Crystal record: LiC2N3 (Cmcm)

LiC2N3 was modelled from CuC2N3 (Cmcm) by replacing Cu by Li.

How was it computed?
Structure relaxed by r2SCAN+D3(BJ) in our DFT code. Also run on that structure: the hybrid HSE06+D3(BJ) (our DFT code). Relaxed separately: rVV10 (our DFT code).

Computing times, on virtual CPUs of a shared AMD EPYC server
Method | k-points | One run
r2SCAN+D3(BJ) (our DFT code) | 9×9×2 | 24 s on 1 CPU
r2SCAN+D3(BJ) (VASP) | 9×9×2 | not given
rVV10 (our DFT code) | 9×9×2 | 17 s on 1 CPU
r2SCAN (VASP) | 9×9×2 | not given
TASK (VASP) | 9×9×2 | not given
DD-r2SCANH (VASP) | 5×5×1 | not given
HSE06+D3(BJ) (our DFT code) | 7×7×2 | 54 s on 1 CPU
HSE06+BSE (VASP) | 11×11×2 | not given
One run is the wall time to compute the 12-atom cell from scratch, at fixed geometry with those k-points, plus any analysis of its bands, orbitals and charges, which differs between methods. One run of DD-r2SCANH (VASP) leaves out the run for its permittivity. Semilocal runs correct the energies, forces and stresses of HSE06+D3(BJ) (our DFT code) for a coarse k-mesh, and a single run's time leaves them out. The time of a method with +BSE in its name includes its semilocal bands and screening, but not the run whose gap it borrows.

An atom moved by 1.2 Å as the cell relaxed, so its bonds may not be those that it was built with. The formation energy's elemental references include diamond-cubic C. The HSE06+D3(BJ) k-mesh is coarse, which can put its gap about 0.05 eV off.

Where are the atoms?
data_LiC2N3
_symmetry_space_group_name_H-M 'Cmcm'
_symmetry_Int_Tables_number 63
_cell_length_a 3.403
_cell_length_b 5.543
_cell_length_c 13.927
_cell_angle_alpha 90
_cell_angle_beta 90
_cell_angle_gamma 90
loop_
_atom_site_label
_atom_site_fract_x
_atom_site_fract_y
_atom_site_fract_z
C1 0 0.6081 0.1675
N1 0 0.5054 0.25
N2 0 0.6757 0.0878
Li1 0 0 0

Li has 6 N at 2.17 to 2.31 Å.

What does the calculation predict?
Property | r2SCAN+D3(BJ) | HSE06+D3(BJ) | rVV10
Band gap (eV) | 4.38 | 5.32 | 3.81
Formation energy (eV/atom) | −0.164 | n/a | −0.192
Volume per atom (Å³) | 10.95 | n/a | 11.19
Bulk modulus (GPa) | n/a | n/a | 35
Harmonic-mean electron mass (m_e) | 1.028 | n/a | 1.066
Shear modulus (GPa) | n/a | n/a | 17

In r2SCAN+D3(BJ) the gap is indirect; the valence edge is mainly N p; the conduction edge is mainly C p and N p. The hybrid DD-r2SCANH in the program VASP disagrees on the band gap, giving 7.09 eV. Excitons were added by the Bethe-Salpeter equation (HSE06+BSE, in VASP), on r2SCAN bands moved rigidly to the gap of HSE06+D3(BJ). In tests, such excitons' binding energies lay 10 to 90% above those of published calculations. The ions are held still. In a polar crystal their screening weakens the real binding, at times severalfold if it is well under 1 eV. The equation's k-mesh and limited bands can put its refractive index 5% off, or 10% near the absorption edge. HSE06's gap is often 1 to 3 eV too narrow in a wide-gap crystal, and about 1 eV in a thin film, which puts the excitons too low by as much, and an index up to 15% too high. In HSE06+BSE, the lowest direct exciton's binding energy is 2.07 eV and the mean refractive index at 589 nm is 1.85. The binding energy counts from the smallest direct gap, and that exciton is dark or weak.

What is known of its stability?
At 0 K, rVV10 finds no imaginary vibration at the zone centre.